ZrNi5Al4 (P4/mmm)

The starting structure is a calculated one from the Alexandria database (agm006116731).

The geometry is from r2SCAN (our DFT code, 500 eV cutoff) under symmetry constraints. Single-point runs followed with the hybrid HSE06 (our DFT code). Values from PBEsol (our DFT code) and the machine-learned potential PET-OMat-S follow a separate relaxation.

Computing times, on virtual CPUs of a shared AMD EPYC server
Method | k-points | One run
r2SCAN (our DFT code) | 11×11×2 | 48 s on 1 CPU
r2SCAN (VASP) | 11×11×2 | not given
PBEsol (our DFT code) | 11×11×2 | 27 s on 1 CPU
r2SCAN+rVV10 (our DFT code) | 11×11×2 | 28 s on 1 CPU
HISS (our DFT code) | 10×10×2 | 39 s on 4 CPUs
HSE06 (our DFT code) | 10×10×2 | 38 s on 4 CPUs
PET-OMat-S | n/a | under 1 s on 1 CPU
One run is the wall time to compute the 10-atom cell from scratch, at fixed geometry with those k-points, plus any analysis of its bands, orbitals and charges, which differs between methods.

The properties listed below are for a state with no moment on Ni. HSE06 tends to make a metal's bands too wide and its moments too large, so a GGA is often nearer to measurement. The density of states is a broadened average over interpolated bands, and can be 20% or more from the value at the Fermi level itself.

Property | Method and value
Formation energy (eV/atom) | r2SCAN gives −0.606, PBEsol gives −0.613, PET-OMat-S gives −0.596
Volume per atom (Å³) | r2SCAN gives 12.57, PBEsol gives 12.49, PET-OMat-S gives 12.84
Bulk modulus (GPa) | PBEsol gives 167, PET-OMat-S gives 150
Density of states at E_F (states/eV per atom) | r2SCAN gives 0.59, HSE06 gives 0.45, PBEsol gives 0.59
Highest phonon at Γ (cm⁻¹) | PBEsol gives 374, PET-OMat-S gives 350

It has no band gap in r2SCAN. It has none in HISS or HSE06 either. The force field EAM disagrees on the bulk modulus, giving 93 GPa.

At 0 K, PBEsol finds no imaginary vibration at the zone centre.

Tetragonal, P4/mmm (No. 123), with a = 2.899 Å, c = 14.957 Å
Al 2g (0, 0, 0.2180), 2g (0, 0, 0.4065)
Ni 1d (1/2, 1/2, 1/2), 2h (1/2, 1/2, 0.1280), 2h (1/2, 1/2, 0.3141)
Zr 1a (0, 0, 0)